CoAu3Ni3 (Imm2)

CoAu3Ni3 was built from CoPd3Ni3 (Imm2; itself made from Ni by substitution) by replacing Pd by Au.

Method
We optimised the atoms and lattice with plane-wave PBEsol in our DFT code, keeping the symmetry. We then ran the hybrid HSE06 (our DFT code) and r2SCAN (VASP) on the result. For comparison we relaxed it with the machine-learned potential PET-OMat-S.

Computing times, on virtual CPUs of a shared AMD EPYC server
Method | k-points | One run
PBEsol (our DFT code) | 13×13×13 | 3.9 min on 2 CPUs
r2SCAN (VASP) | 13×13×13 | not given
r2SCAN-L (VASP) | 13×13×13 | not given
HSE06 (our DFT code) | 11×11×11 | 3.1 min on 16 CPUs
HISS (our DFT code) | 11×11×11 | 5.1 min on 16 CPUs
PET-OMat-S | n/a | under 1 s on 1 CPU
PBEsol+DMFT (w2dynamics) | 12×12×12 | not given
One run is the wall time to compute the 7-atom cell from scratch, at fixed geometry with those k-points, plus any analysis of its bands, orbitals and charges, which differs between methods. DMFT's k-points and times are for primitive cells, which can have fewer atoms, and one run covers its bands and all the iterations of its loop.

HSE06 tends to make a metal's bands too wide and its moments too large, so a GGA is often nearer to measurement. The density of states is a broadened average over interpolated bands, and can be 20% or more from the value at the Fermi level itself. The spins were started parallel, and another order may lie lower.

Structure
The crystal is orthorhombic (Imm2). Its primitive cell in extended XYZ format, in Å:
7
Lattice="-2.7266 0 0 0 3.3795 0 1.3633 -1.6897 -10.1417" pbc="T T T"
Co -1.363 1.69 -4.72
Ni -1.363 1.69 -9.979
Ni 0 0 -5.828
Ni -1.363 1.69 -7.046
Au -1.363 1.69 -1.311
Au 0 0 -3.173
Au 0 0 -8.512

Properties
Property | Method and value
Formation energy (eV/atom) | PBEsol gives 0.117, PET-OMat-S gives 0.105
Spin moment per atom (μB) | PBEsol gives 0.44, HSE06 gives 0.69, r2SCAN gives 0.51
Volume per atom (Å³) | PBEsol gives 13.35, PET-OMat-S gives 13.95
Bulk modulus (GPa) | PET-OMat-S gives 158
Density of states at E_F (states/eV per atom) | PBEsol gives 1.11, HSE06 gives 0.23, r2SCAN gives 0.99

It has no band gap in PBEsol, and the states at the Fermi level are mainly Ni d and Co d. It has none in HSE06 or HISS either. Dynamical mean-field theory (PBEsol+DMFT in w2dynamics; U = 7.3 eV and J = 0.88 eV on Co d; U = 8.5 eV and J = 0.93 eV on Ni d) describes the paramagnet at 600 K. Such results depend on U and J. The paramagnet is a metal whose quasiparticles are damped, so its mass enhancement is rough. It has a mass enhancement of 4.0 and unscreened d moments of up to 1.6 μB.

Stability
At 0 K, PET-OMat-S finds it unstable, with imaginary vibration in a supercell of 28 atoms (down to 45i cm⁻¹). In PBEsol it is unstable against its elements.